Trigonal Sc6CdHg from first principles

Sc6CdHg was modelled from Sc3Hg (P63/mmc) by making a 2 + 2 superlattice of Hg and Cd (0001) planes.

We optimised the atoms and lattice with plane-wave PBE in Quantum ESPRESSO, keeping the symmetry. For comparison we relaxed it with the machine-learned potential PET-MAD-S 1.6.

Computing times, on virtual CPUs of a shared server
Method | k-points | One run
PBE (Quantum ESPRESSO) | 5×5×3 | 2.9 min on 8 CPUs
PET-MAD-S 1.6 | n/a | under 1 s on 1 CPU
One run is the wall time to compute the 16-atom cell from scratch, at fixed geometry with those k-points, plus any analysis of its bands, orbitals and charges, which differs between methods.

A machine-learned potential finds that this structure, once disturbed, distorts and gains at least 11 meV per atom. The density of states is a broadened average over interpolated bands, and can be 20% or more from the value at the Fermi level itself. The orbitals' densities at the program's own Fermi level add up to more than the PBE density of states. Two such values in three are over 10% too low, and some by half.

The crystal is trigonal (P-3m1). Its primitive cell in fractional coordinates:
a, b, c = 6.383, 6.383, 10.339 Å; α, β, γ = 90°, 90°, 120°
Sc 0.3396 0.1698 0.1242
Sc 0.3383 0.1691 0.6258
Sc 0.8302 0.1698 0.1242
Sc 0.8309 0.1691 0.6258
Sc 0.8302 0.6604 0.1242
Sc 0.8309 0.6617 0.6258
Sc 0.6617 0.8309 0.3742
Sc 0.6604 0.8302 0.8758
Sc 0.1691 0.8309 0.3742
Sc 0.1698 0.8302 0.8758
Sc 0.1691 0.3383 0.3742
Sc 0.1698 0.3396 0.8758
Cd 0.6667 0.3333 0.3755
Cd 0.3333 0.6667 0.6245
Hg 0.6667 0.3333 0.8746
Hg 0.3333 0.6667 0.1254

At 0 K, PET-MAD-S 1.6 finds it unstable, with imaginary vibration at the zone centre (down to 41i cm⁻¹).

Property | PBE | PET-MAD-S 1.6
Formation energy (eV/atom) | −0.179 | −0.220
Volume per atom (Å³) | 22.80 | 22.11
Bulk modulus (GPa) | n/a | 42
Density of states within 0.4 eV of E_F (states/eV per atom) | 1.39 | n/a

It has no band gap in PBE, and the states at the Fermi level are mainly Sc d.